Relaxed structures: Mg2Ti4CN

In Mg2Ti4CN, one C atom in 4 was replaced by B or P. All runs used one cell of 32 atoms, in which the atoms and the lattice relaxed.

Mg2Ti4CN (P-3m1), relaxed in r2SCAN+rVV10:
{"group": "P-3m1", "cell": {"a": 3.067, "c": 14.666}, "sites": [["C", "1a", 0, 0, 0], ["Mg", "2d", "1/3", "2/3", 0.2527], ["N", "1b", 0, 0, 0.5], ["Ti", "2d", "1/3", "2/3", 0.5743], ["Ti", "2d", "1/3", "2/3", 0.9231]]}

Mg2Ti4CN (P-3m1), relaxed in HSE06:
{"group": "P-3m1", "cell": {"a": 3.058, "c": 14.655}, "sites": [["C", "1a", 0, 0, 0], ["Mg", "2d", "1/3", "2/3", 0.2526], ["N", "1b", 0, 0, 0.5], ["Ti", "2d", "1/3", "2/3", 0.5737], ["Ti", "2d", "1/3", "2/3", 0.9237]]}

B substituting for C in Mg2Ti4CN (P-3m1), 1 in 4, relaxed in r2SCAN:
{"group": "P-3m1", "cell": {"a": 6.168, "c": 14.749}, "sites": [["B", "1a", 0, 0, 0], ["C", "3e", 0, 0.5, 0], ["Mg", "2d", "1/3", "2/3", 0.7458], ["Mg", "6i", 0.1671, 0.3342, 0.2534], ["N", "1b", 0, 0, 0.5], ["N", "3f", 0, 0.5, 0.5], ["Ti", "2d", "1/3", "2/3", 0.0761], ["Ti", "2d", "1/3", "2/3", 0.4266], ["Ti", "6i", 0.1667, 0.3333, 0.5737], ["Ti", "6i", 0.171, 0.342, 0.9221]]}

B substituting for C in Mg2Ti4CN (P-3m1), 1 in 4, relaxed in PBEsol:
{"group": "P-3m1", "cell": {"a": 6.136, "c": 14.636}, "sites": [["B", "1a", 0, 0, 0], ["C", "3e", 0, 0.5, 0], ["Mg", "2d", "1/3", "2/3", 0.7455], ["Mg", "6i", 0.1671, 0.3341, 0.2534], ["N", "1b", 0, 0, 0.5], ["N", "3f", 0, 0.5, 0.5], ["Ti", "2d", "1/3", "2/3", 0.076], ["Ti", "2d", "1/3", "2/3", 0.4272], ["Ti", "6i", 0.1666, 0.3333, 0.5731], ["Ti", "6i", 0.1713, 0.3426, 0.9222]]}

B substituting for C in Mg2Ti4CN (P-3m1), 1 in 4, relaxed in r2SCAN+rVV10:
{"group": "P-3m1", "cell": {"a": 6.156, "c": 14.71}, "sites": [["B", "1a", 0, 0, 0], ["C", "3e", 0, 0.5, 0], ["Mg", "2d", "1/3", "2/3", 0.7458], ["Mg", "6i", 0.1671, 0.3342, 0.2533], ["N", "1b", 0, 0, 0.5], ["N", "3f", 0, 0.5, 0.5], ["Ti", "2d", "1/3", "2/3", 0.0764], ["Ti", "2d", "1/3", "2/3", 0.4264], ["Ti", "6i", 0.1667, 0.3333, 0.5739], ["Ti", "6i", 0.171, 0.342, 0.9219]]}

B substituting for C in Mg2Ti4CN (P-3m1), 1 in 4, relaxed in HSE06:
{"group": "P-3m1", "cell": {"a": 6.137, "c": 14.703}, "sites": [["B", "1a", 0, 0, 0], ["C", "3e", 0, 0.5, 0], ["Mg", "2d", "1/3", "2/3", 0.746], ["Mg", "6i", 0.1671, 0.3343, 0.2531], ["N", "1b", 0, 0, 0.5], ["N", "3f", 0, 0.5, 0.5], ["Ti", "2d", "1/3", "2/3", 0.0759], ["Ti", "2d", "1/3", "2/3", 0.427], ["Ti", "6i", 0.1667, 0.3334, 0.5734], ["Ti", "6i", 0.1711, 0.3422, 0.9224]]}

P substituting for C in Mg2Ti4CN (P-3m1), 1 in 4, relaxed in r2SCAN:
{"group": "P-3m1", "cell": {"a": 6.235, "c": 14.712}, "sites": [["C", "3e", 0, 0.5, 0], ["Mg", "2d", "1/3", "2/3", 0.7421], ["Mg", "6i", 0.1675, 0.3349, 0.254], ["N", "1b", 0, 0, 0.5], ["N", "3f", 0, 0.5, 0.5], ["P", "1a", 0, 0, 0], ["Ti", "2d", "1/3", "2/3", 0.077], ["Ti", "2d", "1/3", "2/3", 0.4274], ["Ti", "6i", 0.1666, 0.3332, 0.573], ["Ti", "6i", 0.1818, 0.3636, 0.9187]]}

P substituting for C in Mg2Ti4CN (P-3m1), 1 in 4, relaxed in PBEsol:
{"group": "P-3m1", "cell": {"a": 6.202, "c": 14.594}, "sites": [["C", "3e", 0, 0.5, 0], ["Mg", "2d", "1/3", "2/3", 0.7418], ["Mg", "6i", 0.1674, 0.3347, 0.2539], ["N", "1b", 0, 0, 0.5], ["N", "3f", 0, 0.5, 0.5], ["P", "1a", 0, 0, 0], ["Ti", "2d", "1/3", "2/3", 0.0767], ["Ti", "2d", "1/3", "2/3", 0.4279], ["Ti", "6i", 0.1666, 0.3332, 0.5724], ["Ti", "6i", 0.1821, 0.3642, 0.9187]]}

P substituting for C in Mg2Ti4CN (P-3m1), 1 in 4, relaxed in r2SCAN+rVV10:
{"group": "P-3m1", "cell": {"a": 6.222, "c": 14.673}, "sites": [["C", "3e", 0, 0.5, 0], ["Mg", "2d", "1/3", "2/3", 0.742], ["Mg", "6i", 0.1675, 0.3349, 0.2539], ["N", "1b", 0, 0, 0.5], ["N", "3f", 0, 0.5, 0.5], ["P", "1a", 0, 0, 0], ["Ti", "2d", "1/3", "2/3", 0.0772], ["Ti", "2d", "1/3", "2/3", 0.4271], ["Ti", "6i", 0.1666, 0.3333, 0.5732], ["Ti", "6i", 0.1817, 0.3634, 0.9184]]}

P substituting for C in Mg2Ti4CN (P-3m1), 1 in 4, relaxed in HSE06:
{"group": "P-3m1", "cell": {"a": 6.204, "c": 14.657}, "sites": [["C", "3e", 0, 0.5, 0], ["Mg", "2d", "1/3", "2/3", 0.7421], ["Mg", "6i", 0.1674, 0.3348, 0.254], ["N", "1b", 0, 0, 0.5], ["N", "3f", 0, 0.5, 0.5], ["P", "1a", 0, 0, 0], ["Ti", "2d", "1/3", "2/3", 0.0771], ["Ti", "2d", "1/3", "2/3", 0.4277], ["Ti", "6i", 0.1665, 0.3331, 0.5727], ["Ti", "6i", 0.1817, 0.3634, 0.9191]]}
